Tetragonal Fe2Pt5Ni2Si from first principles

The starting structure is that of Pt5Ni4Ge (P4/mmm), with Ge replaced by Si and half of the Ni replaced by Fe in one ordered arrangement. Under PBEsol, the cell relaxed in another spin state than its last run found. The relaxed state has a net moment of 6.8 μB per cell, against 1.7, and lies 1.470 eV per cell lower. The last PBEsol run on this cell left a force of 0.72 eV/Å and a stress of 6.5 GPa, so it isn't at rest in the electronic state that this run found. That state may be a false one, with values that are far off.

PBEsol: plane-wave DFT (Quantum ESPRESSO), gave the structure
HSE06: hybrid DFT (VASP), at the PBEsol geometry
PET-OMat-S: machine-learned potential, relaxed for itself
r2SCAN: meta-GGA DFT (VASP), at the PBEsol geometry

Computing times, on virtual CPUs of a shared AMD EPYC server
Method | k-points | One run
PBEsol (Quantum ESPRESSO) | 12×12×2 | 5.5 min on 16 CPUs
r2SCAN (VASP) | 12×12×2 | not given
OFR2 (VASP) | 12×12×2 | not given
HSE06 (VASP) | 12×12×2 | not given
PET-OMat-S | n/a | under 1 s on 1 CPU
PBEsol+DMFT (w2dynamics) | 12×12×2 | not given
One run is the wall time to compute the 10-atom cell from scratch, at fixed geometry with those k-points, plus any analysis of its bands, orbitals and charges, which differs between methods. HSE06 (VASP) takes its exact exchange from every second k-point along each axis. DMFT's k-points and times are for primitive cells, which can have fewer atoms, and one run covers its bands and all the iterations of its loop.

HSE06 tends to make a metal's bands too wide and its moments too large, so a GGA is often nearer to measurement. The density of states is a broadened average over interpolated bands, and can be 20% or more from the value at the Fermi level itself. The spins were started parallel, and another order may lie lower.

The crystal is tetragonal (P4/mmm). Its primitive cell in extended XYZ format, in Å:
10
Lattice="2.7265 0 0 0 2.7265 0 0 0 17.7649" pbc="T T T"
Si 0 0 0
Fe 0 0 3.614
Fe 0 0 14.151
Ni 0 0 7.159
Ni 0 0 10.606
Pt 1.363 1.363 1.681
Pt 1.363 1.363 5.376
Pt 1.363 1.363 8.882
Pt 1.363 1.363 12.389
Pt 1.363 1.363 16.084

Property | Method and value
Formation energy (eV/atom) | PBEsol gives −0.038, PET-OMat-S gives −0.198
Spin moment per atom (μB) | PBEsol gives 0.17, HSE06 gives 1.04, r2SCAN gives 0.93
Volume per atom (Å³) | PBEsol gives 13.21, PET-OMat-S gives 13.78
Bulk modulus (GPa) | PET-OMat-S gives 194
Density of states at E_F (states/eV per atom) | PBEsol gives 1.74, HSE06 gives 0.29, r2SCAN gives 0.79

It has no band gap in PBEsol, and the states at the Fermi level are mainly Fe d, Pt d and Ni d. It has none in HSE06 either. In VASP, PBEsol converged to another spin state. Local-orbital PBEsol in the program CP2K has no result, as it didn't converge within the allowed steps. Dynamical mean-field theory (PBEsol+DMFT in w2dynamics; U = 6.6 eV and J = 0.82 eV on Fe d; U = 8.5 eV and J = 0.93 eV on Ni d) describes the paramagnet at 600 K. Such results depend on U and J. The paramagnet is a bad metal, in which d electrons of Fe scatter too strongly to form quasiparticles, so it has no mass enhancement. It has unscreened d moments of up to 2.6 μB.

At 0 K, PET-OMat-S finds it unstable, with imaginary vibration in a supercell of 40 atoms (down to 42i cm⁻¹).